Relaxed structures: Pt2Ni2GeSi3

Biaxial strain was applied to Pt2Ni2GeSi3 in the (010) plane. Positive strain is tensile. Indices refer to the conventional cell of the ordered crystal (Pm). The atoms and the rest of the lattice relaxed, so that the only stress is the imposed one.

Pt2Ni2GeSi3 (Pm), relaxed in PBE (VASP):
{"group": "Pm", "cell": {"a": 5.416, "b": 3.531, "c": 5.941, "beta": 90.29}, "sites": [["Ge", "1b", 0.8397, 0.5, 0.5862], ["Ni", "1a", 0.0087, 0, 0.821], ["Ni", "1b", 0.9959, 0.5, 0.1859], ["Pt", "1a", 0.492, 0, 0.7017], ["Pt", "1b", 0.4945, 0.5, 0.2954], ["Si", "1a", 0.1691, 0, 0.4098], ["Si", "1a", 0.7008, 0, 0.081], ["Si", "1b", 0.2991, 0.5, 0.9191]]}

Pt2Ni2GeSi3 (Pm), -2% biaxial strain in the (010) plane, relaxed in PBE (VASP):
{"group": "Pm", "cell": {"a": 5.308, "b": 3.614, "c": 5.822, "beta": 90.29}, "sites": [["Ge", "1b", 0.8422, 0.5, 0.5923], ["Ni", "1a", 0.0097, 0, 0.8208], ["Ni", "1b", 0.9939, 0.5, 0.1853], ["Pt", "1a", 0.4946, 0, 0.6999], ["Pt", "1b", 0.4929, 0.5, 0.2972], ["Si", "1a", 0.1664, 0, 0.404], ["Si", "1a", 0.6999, 0, 0.0872], ["Si", "1b", 0.3005, 0.5, 0.9133]]}

Pt2Ni2GeSi3 (Pm), -1% biaxial strain in the (010) plane, relaxed in PBE (VASP):
{"group": "Pm", "cell": {"a": 5.362, "b": 3.573, "c": 5.881, "beta": 90.29}, "sites": [["Ge", "1b", 0.841, 0.5, 0.589], ["Ni", "1a", 0.0092, 0, 0.8209], ["Ni", "1b", 0.9949, 0.5, 0.1856], ["Pt", "1a", 0.4933, 0, 0.7007], ["Pt", "1b", 0.4937, 0.5, 0.2964], ["Si", "1a", 0.1677, 0, 0.4071], ["Si", "1a", 0.7004, 0, 0.084], ["Si", "1b", 0.2998, 0.5, 0.9163]]}

Pt2Ni2GeSi3 (Pm), +1% biaxial strain in the (010) plane, relaxed in PBE (VASP):
{"group": "Pm", "cell": {"a": 5.471, "b": 3.488, "c": 6.0, "beta": 90.29}, "sites": [["Ge", "1b", 0.8386, 0.5, 0.5835], ["Ni", "1a", 0.0083, 0, 0.8214], ["Ni", "1b", 0.9969, 0.5, 0.1861], ["Pt", "1a", 0.4906, 0, 0.7025], ["Pt", "1b", 0.4954, 0.5, 0.2945], ["Si", "1a", 0.1705, 0, 0.4122], ["Si", "1a", 0.7011, 0, 0.078], ["Si", "1b", 0.2986, 0.5, 0.9219]]}

Pt2Ni2GeSi3 (Pm), +2% biaxial strain in the (010) plane, relaxed in PBE (VASP):
{"group": "Pm", "cell": {"a": 5.525, "b": 3.447, "c": 6.059, "beta": 90.29}, "sites": [["Ge", "1b", 0.8375, 0.5, 0.581], ["Ni", "1a", 0.008, 0, 0.8219], ["Ni", "1b", 0.9978, 0.5, 0.186], ["Pt", "1a", 0.4891, 0, 0.7034], ["Pt", "1b", 0.4963, 0.5, 0.2936], ["Si", "1a", 0.1717, 0, 0.4144], ["Si", "1a", 0.7016, 0, 0.0752], ["Si", "1b", 0.2981, 0.5, 0.9246]]}

Pt2Ni2GeSi3 (Pm), +2% biaxial strain in the (010) plane, other dimensions held, relaxed in PBE (VASP):
{"group": "Pm", "cell": {"a": 5.525, "b": 3.531, "c": 6.059, "beta": 90.29}, "sites": [["Ge", "1b", 0.8362, 0.5, 0.5835], ["Ni", "1a", 0.0063, 0, 0.8208], ["Ni", "1b", 0.9993, 0.5, 0.1875], ["Pt", "1a", 0.488, 0, 0.7041], ["Pt", "1b", 0.4971, 0.5, 0.2924], ["Si", "1a", 0.1735, 0, 0.4119], ["Si", "1a", 0.7018, 0, 0.0784], ["Si", "1b", 0.2977, 0.5, 0.9215]]}
